Relaxed structures: In5Te3S2

A uniaxial stress strained In5Te3S2 along [100]. Positive strain is tensile. Indices refer to the conventional cell of the ordered crystal (I4/mmm). On the cubic axes of the simpler crystal in which S and Te aren't told apart, [100] is of the type <110>. The atoms and the rest of the lattice relaxed, so that the only stress is the imposed one.

In5Te3S2 (I4/mmm), -1.5% uniaxial strain along [100], relaxed in PBEsol (VASP) (doubtful: the result may have an error that comes from the set-up or the analysis):
{"group": "Immm", "cell": {"a": 4.167, "b": 4.268, "c": 29.758}, "sites": [["In", "2d", 0, 0.5, 0], ["In", "4j", 0, 0.5, 0.1871], ["In", "4j", 0, 0.5, 0.3997], ["S", "4j", 0, 0.5, 0.098], ["Te", "2b", 0, 0.5, 0.5], ["Te", "4j", 0, 0.5, 0.2988]]}

In5Te3S2 (I4/mmm), -3% uniaxial strain along [100], relaxed in PBEsol (VASP) (doubtful: the result may have an error that comes from the set-up or the analysis):
{"group": "Immm", "cell": {"a": 4.104, "b": 4.303, "c": 29.826}, "sites": [["In", "2d", 0, 0.5, 0], ["In", "4j", 0, 0.5, 0.1869], ["In", "4j", 0, 0.5, 0.3997], ["S", "4j", 0, 0.5, 0.0979], ["Te", "2b", 0, 0.5, 0.5], ["Te", "4j", 0, 0.5, 0.2988]]}

In5Te3S2 (I4/mmm), -4.5% uniaxial strain along [100], relaxed in PBEsol (VASP) (doubtful):
{"group": "Immm", "cell": {"a": 4.04, "b": 4.339, "c": 29.87}, "sites": [["In", "2c", 0, 0, 0.5], ["In", "4i", 0, 0, 0.1003], ["In", "4i", 0, 0, 0.3133], ["S", "4i", 0, 0, 0.4022], ["Te", "2a", 0, 0, 0], ["Te", "4i", 0, 0, 0.2012]]}

In5Te3S2 (I4/mmm), -4.5% uniaxial strain along [100], other dimensions held, relaxed in PBEsol (VASP) (doubtful: the result may have an error that comes from the set-up or the analysis):
{"group": "Immm", "cell": {"a": 4.04, "b": 4.231, "c": 29.677}, "sites": [["In", "2d", 0, 0.5, 0], ["In", "4j", 0, 0.5, 0.1866], ["In", "4j", 0, 0.5, 0.3995], ["S", "4j", 0, 0.5, 0.0975], ["Te", "2b", 0, 0.5, 0.5], ["Te", "4j", 0, 0.5, 0.2981]]}
